Ti6Si2As (P-62m)

This crystal was derived from Ti6Ga2As (P-62m) by replacing Ga by Si.

Method
Our DFT code relaxed the cell in r2SCAN, with our DFT code's soft PAW datasets, plane waves to 500 eV, Gaussian smearing of 0.1 eV. A copy was also relaxed with PBEsol (our DFT code).

Computing times, on virtual CPUs of a shared AMD EPYC server
Method | k-points | One run
r2SCAN (our DFT code) | 5×5×9 | 49 s on 1 CPU
PBEsol (our DFT code) | 5×5×9 | 18 s on 1 CPU
rSCAN (VASP) | 5×5×9 | not given
OFR2 (VASP) | 5×5×9 | not given
HSE06 (our DFT code) | 5×5×9 | 83 s on 4 CPUs
HSE12s (our DFT code) | 5×5×9 | 80 s on 4 CPUs
One run is the wall time to compute the 9-atom cell from scratch, at fixed geometry with those k-points, plus any analysis of its bands, orbitals and charges, which differs between methods.

The resistivity is only the part that phonons cause in a perfect, ordered crystal, by the Boltzmann equation with harmonic phonons and no thermal expansion. In tests, half of 74 compounds measured 1.1 to 2 times r2SCAN's value, or 1.2 to 2.1 times PBEsol's, in part from their defects. A quarter measured more, carbides often several times as much, and a few about a third less than was computed. The mean over directions is the inverse of the mean conductivity, and is near a polycrystal's value.

Properties
Formation energy (eV/atom): r2SCAN gives −0.805, PBEsol gives −0.807
Volume per atom (Å³): r2SCAN gives 15.74, PBEsol gives 15.39
Resistivity from phonons at 300 K (mean over directions), in μΩ cm: r2SCAN gives 30.9, PBEsol gives 30.0
Bulk modulus (GPa): PBEsol gives 151

It has no band gap in r2SCAN, and the states at the Fermi level are mainly Ti d. It has none in HSE06 or HSE12s either.

Stability
At 0 K, r2SCAN finds no imaginary vibration in a supercell of 144 atoms.

Structure
The crystal is hexagonal (P-62m). Its primitive cell in POSCAR format:
Ti6Si2As
1.0
6.8497 0 0
-3.4248 5.932 0
0 0 3.4873
Ti Si As
6 2 1
Direct
0.2623 0 0
0.7377 0.7377 0
0 0.2623 0
0.5937 0 0.5
0.4063 0.4063 0.5
0 0.5937 0.5
0.3333 0.6667 0
0.6667 0.3333 0
0 0 0.5